HfTa3Si4 (Pm)

HfTa3Si4 was derived from HfTi3Si4 (Pm; itself made from TiSi by substitution) by replacing Ti by Ta.

GPAW relaxed the cell in PBEsol, with GPAW's PBE PAW data sets, plane waves to 550 eV, Gaussian smearing of 0.1 eV. A copy was also relaxed with the machine-learned potential PET-OMat-S and rev-vdW-DF2 (VASP).

Computing times, on virtual CPUs of a shared server
Method | k-points | One run
PBEsol (GPAW) | 7×10×5 | 2.5 min on 4 CPUs
rev-vdW-DF2 (VASP) | 7×10×5 | not given
r2SCAN (VASP) | 7×10×5 | not given
PET-OMat-S | n/a | under 1 s on 1 CPU
One run is the wall time to compute the 8-atom cell from scratch, at fixed geometry with those k-points, plus any analysis of its bands, orbitals and charges, which differs between methods.

The density of states is a broadened average over interpolated bands, and can be 20% or more from the value at the Fermi level itself.

Property | Method and value
Formation energy (eV/atom) | PBEsol gives −0.568, PET-OMat-S gives −0.533, rev-vdW-DF2 gives −0.475
Volume per atom (Å³) | PBEsol gives 15.48, PET-OMat-S gives 15.78, rev-vdW-DF2 gives 15.67
Bulk modulus (GPa) | PET-OMat-S gives 190
Density of states at E_F (states/eV per atom) | PBEsol gives 0.50, rev-vdW-DF2 gives 0.51

It has no band gap in PBEsol, and the states at the Fermi level are mainly Ta d.

At 0 K, PET-OMat-S finds no imaginary vibration in a supercell of 64 atoms.

{"space_group": "Pm (No. 6)", "abc_angstrom": [5.02, 3.79, 6.507], "angles": [90, 90.53, 90], "sites": [["Si", "1b", 0.8571, 0.5, 0.5467], ["Si", "1a", 0.1393, 0, 0.462], ["Si", "1a", 0.3643, 0, 0.9509], ["Si", "1b", 0.6385, 0.5, 0.0404], ["Ta", "1b", 0.3708, 0.5, 0.6765], ["Ta", "1a", 0.6271, 0, 0.3228], ["Ta", "1a", 0.8741, 0, 0.8247], ["Hf", "1b", 0.1288, 0.5, 0.1759]]}